Relaxed structures: ScZnInO4

Biaxial strain was applied to ScZnInO4 in the (0001) plane. Positive strain is tensile. The atoms and the rest of the lattice relaxed, so that the only stress is the imposed one.

ScZnInO4 (R3m), +0.5% biaxial strain in the (0001) plane, relaxed in PBEsol (VASP):
{"group": "R3m", "cell": {"a": 3.418, "c": 26.312}, "sites": [["In", "3a", 0, 0, 0.9997], ["O", "3a", 0, 0, 0.1323], ["O", "3a", 0, 0, 0.2927], ["O", "3a", 0, 0, 0.7042], ["O", "3a", 0, 0, 0.8788], ["Sc", "3a", 0, 0, 0.2132], ["Zn", "3a", 0, 0, 0.7791]]}

ScZnInO4 (R3m), +1.5% biaxial strain in the (0001) plane, relaxed in PBEsol (VASP):
{"group": "R3m", "cell": {"a": 3.452, "c": 26.077}, "sites": [["In", "3a", 0, 0, 0.0001], ["O", "3a", 0, 0, 0.1214], ["O", "3a", 0, 0, 0.296], ["O", "3a", 0, 0, 0.707], ["O", "3a", 0, 0, 0.8682], ["Sc", "3a", 0, 0, 0.7869], ["Zn", "3a", 0, 0, 0.2205]]}

ScZnInO4 (R3m), +1.5% biaxial strain in the (0001) plane, other dimensions held, relaxed in PBEsol (VASP):
{"group": "R3m", "cell": {"a": 3.452, "c": 26.422}, "sites": [["In", "3a", 0, 0, 0.0004], ["O", "3a", 0, 0, 0.1211], ["O", "3a", 0, 0, 0.296], ["O", "3a", 0, 0, 0.7072], ["O", "3a", 0, 0, 0.8676], ["Sc", "3a", 0, 0, 0.7868], ["Zn", "3a", 0, 0, 0.221]]}
